Crystal record: VSn2S6 (P-3m1)

The starting structure is that of SnS2 (P-3m1), with 1/3 of the Sn replaced by V in one ordered arrangement.

Method
The geometry is from PBE+D3(BJ) (420 eV cutoff) under symmetry constraints.

Computing times, on virtual CPUs of a shared Intel Xeon (Granite Rapids) server
Method | k-points | One run
PBE+D3(BJ) | 11×11×2 | 2.5 min on 1 CPU
r2SCAN+D3(BJ) | 11×11×2 | 2.9 min on 1 CPU
HSE03 | 6×6×1 | 4.7 min on 2 CPUs
One run is the wall time to compute the 9-atom cell from scratch, at fixed geometry with those k-points, plus any analysis of its bands, orbitals and charges, which differs between methods.

A machine-learned potential finds that this structure, once disturbed, distorts and gains at least 11 meV per atom. The density of states is a broadened average over interpolated bands, and can be 20% or more from the value at the Fermi level itself. The formation energy's elemental references include the S8 molecule. Bulk VSn2S6 was computed with parallel spins. At its relaxed geometry under PBE+D3(BJ), the lower of two antiparallel starts ends within 15 meV per magnetic atom, so the true order is left open.

Structure
data_VSn2S6
_symmetry_space_group_name_H-M 'P-3m1'
_symmetry_Int_Tables_number 164
_cell_length_a 3.55
_cell_length_b 3.55
_cell_length_c 17.009
_cell_angle_alpha 90
_cell_angle_beta 90
_cell_angle_gamma 120
loop_
_atom_site_label
_atom_site_fract_x
_atom_site_fract_y
_atom_site_fract_z
S1 0.3333 0.6667 0.0762
S2 0.6667 0.3333 0.2358
S3 0.3333 0.6667 0.4145
V1 0 0 0
Sn1 0 0 0.3251

Properties
Property | PBE+D3(BJ)
Formation energy (eV/atom) | −0.611
Spin moment per atom (μB) | 0.11
Volume per atom (Å³) | 20.62
Density of states at E_F (states/eV per atom) | 0.29
Highest phonon at Γ (cm⁻¹) | 372

It has no band gap in PBE+D3(BJ), and the states at the Fermi level are mainly V d and S p.

Stability
At 0 K, PBE+D3(BJ) finds it unstable, with imaginary vibration at the zone centre (down to 155i cm⁻¹).